Relaxed structures: BaZn2InSn

The outermost plane of In on both faces of a (100) film of BaZn2InSn was replaced by Ga, Ag or Tl. The film has 20 atoms in its cell. They relaxed, at the in-plane lattice that an earlier step gave it.

A (100) film of BaZn2InSn, about 9 Å thick (on the ordered crystal's own axes), relaxed in PBEsol:
20
Lattice="4.6501 0 0 0 11.3242 0 0 0 19.9744" pbc="T T F"
Sn 0 1.311 6.363
Zn 2.325 0.105 6.528
Zn 0 4.02 6.518
In 2.325 5.587 6.468
Ba 0 8.607 6.473
Zn 0 0.043 8.848
Ba 2.325 2.711 8.832
In 0 5.659 8.781
Zn 2.325 7.157 8.762
Sn 2.325 9.846 8.76
Ba 0 8.613 11.142
Zn 2.325 11.281 11.127
Sn 0 1.478 11.214
Zn 0 4.167 11.212
In 2.325 5.665 11.193
Zn 0 11.22 13.447
Ba 2.325 2.717 13.501
In 0 5.737 13.506
Zn 2.325 7.304 13.457
Sn 2.325 10.013 13.611

A (100) film of BaZn2InSn, about 9 Å thick (on the ordered crystal's own axes), relaxed in r2SCAN:
20
Lattice="4.6501 0 0 0 11.3242 0 0 0 19.9744" pbc="T T F"
Sn 0 1.314 6.321
Zn 0 4.028 6.443
In 2.325 5.612 6.392
Ba 0 8.604 6.365
Zn 2.325 0.111 6.489
In 0 5.649 8.729
Sn 2.325 9.835 8.731
Zn 0 0.045 8.837
Ba 2.325 2.734 8.822
Zn 2.325 7.132 8.751
Zn 2.325 11.279 11.137
Sn 0 1.489 11.244
Zn 0 4.192 11.223
In 2.325 5.675 11.245
Ba 0 8.591 11.152
Zn 2.325 7.296 13.532
Zn 0 11.213 13.485
Ba 2.325 2.72 13.609
In 0 5.713 13.582
Sn 2.325 10.01 13.653

A (100) film of BaZn2InSn, about 9 Å thick (on the ordered crystal's own axes), with Ga for the outermost In, relaxed in PBEsol:
20
Lattice="4.6501 0 0 0 11.3242 0 0 0 20.245" pbc="T T F"
Sn 0 1.365 6.502
Ba 0 8.502 6.643
Zn 2.325 0.13 6.663
Zn 0 4.115 6.698
Ga 2.325 5.545 6.815
Zn 2.325 7.16 8.841
Sn 2.325 9.855 8.88
Zn 0 0.049 8.962
Ba 2.325 2.716 8.97
In 0 5.657 8.964
In 2.325 5.667 11.281
Ba 0 8.609 11.275
Zn 2.325 11.275 11.283
Sn 0 1.469 11.365
Zn 0 4.164 11.404
Ga 0 5.779 13.43
Zn 2.325 7.209 13.547
Ba 2.325 2.822 13.602
Zn 0 11.194 13.582
Sn 2.325 9.959 13.743

A (100) film of BaZn2InSn, about 9 Å thick (on the ordered crystal's own axes), with Ga for the outermost In, relaxed in r2SCAN:
20
Lattice="4.6501 0 0 0 11.3242 0 0 0 20.245" pbc="T T F"
Sn 0 1.37 6.453
Ba 0 8.479 6.534
Zn 2.325 0.132 6.618
Zn 0 4.133 6.62
Ga 2.325 5.584 6.746
Zn 2.325 7.141 8.829
Zn 0 0.054 8.94
In 0 5.643 8.916
Sn 2.325 9.847 8.851
Ba 2.325 2.731 8.959
In 2.325 5.682 11.329
Ba 0 8.593 11.286
Zn 2.325 11.271 11.305
Sn 0 1.477 11.394
Zn 0 4.183 11.416
Ga 0 5.741 13.499
Zn 2.325 7.191 13.625
Zn 0 11.192 13.627
Ba 2.325 2.845 13.711
Sn 2.325 9.954 13.792

A (100) film of BaZn2InSn, about 9 Å thick (on the ordered crystal's own axes), with Ag for the outermost In, relaxed in PBEsol:
20
Lattice="4.6501 0 0 0 11.3242 0 0 0 20.245" pbc="T T F"
Sn 0 1.282 6.527
Zn 2.325 0.072 6.602
Zn 0 4.037 6.715
Ba 0 8.557 6.71
Ag 2.325 5.462 7.074
Ba 2.325 2.709 8.931
In 0 5.729 8.864
Sn 2.325 9.851 8.876
Zn 0 0.029 9.017
Zn 2.325 7.184 9.119
Zn 0 4.14 11.126
Zn 2.325 11.295 11.228
Ba 0 8.615 11.314
Sn 0 1.473 11.369
In 2.325 5.595 11.381
Ag 0 5.862 13.171
Ba 2.325 2.767 13.535
Zn 2.325 7.287 13.53
Zn 0 11.252 13.643
Sn 2.325 10.042 13.718

A (100) film of BaZn2InSn, about 9 Å thick (on the ordered crystal's own axes), with Ag for the outermost In, relaxed in r2SCAN:
20
Lattice="4.6501 0 0 0 11.3242 0 0 0 20.245" pbc="T T F"
Sn 0 1.297 6.466
Zn 2.325 0.087 6.568
Zn 0 4.06 6.618
Ba 0 8.534 6.634
Ag 2.325 5.487 6.988
In 0 5.709 8.826
Ba 2.325 2.728 8.917
Sn 2.325 9.842 8.859
Zn 0 0.033 8.987
Zn 2.325 7.162 9.111
Zn 0 4.162 11.134
Ba 0 8.596 11.328
Zn 2.325 11.291 11.258
Sn 0 1.482 11.386
In 2.325 5.615 11.419
Ag 0 5.837 13.257
Ba 2.325 2.79 13.612
Zn 2.325 7.265 13.627
Zn 0 11.237 13.677
Sn 2.325 10.027 13.779

A (100) film of BaZn2InSn, about 9 Å thick (on the ordered crystal's own axes), with Tl for the outermost In, relaxed in PBEsol:
20
Lattice="4.6501 0 0 0 11.3242 0 0 0 20.245" pbc="T T F"
Tl 2.325 5.649 6.449
Sn 0 1.29 6.507
Ba 0 8.612 6.603
Zn 2.325 0.09 6.669
Zn 0 3.998 6.658
In 0 5.663 8.885
Zn 2.325 7.122 8.925
Sn 2.325 9.827 8.898
Zn 0 0.039 9.001
Ba 2.325 2.731 8.959
Zn 2.325 11.285 11.244
Sn 0 1.497 11.347
Zn 0 4.203 11.32
Ba 0 8.593 11.286
In 2.325 5.661 11.36
Ba 2.325 2.713 13.642
Zn 2.325 7.326 13.587
Zn 0 11.234 13.576
Sn 2.325 10.034 13.738
Tl 0 5.675 13.796

A (100) film of BaZn2InSn, about 9 Å thick (on the ordered crystal's own axes), with Tl for the outermost In, relaxed in r2SCAN:
20
Lattice="4.6501 0 0 0 11.3242 0 0 0 20.245" pbc="T T F"
Tl 2.325 5.672 6.376
Sn 0 1.294 6.458
Ba 0 8.612 6.506
Zn 2.325 0.099 6.637
Zn 0 4.001 6.593
In 0 5.659 8.836
Zn 2.325 7.102 8.921
Sn 2.325 9.82 8.873
Zn 0 0.042 8.986
Ba 2.325 2.754 8.951
Zn 0 4.223 11.324
Ba 0 8.57 11.294
Zn 2.325 11.282 11.259
Sn 0 1.504 11.372
In 2.325 5.665 11.409
Zn 0 11.225 13.608
Ba 2.325 2.713 13.739
Zn 2.325 7.323 13.652
Sn 2.325 10.03 13.787
Tl 0 5.652 13.869
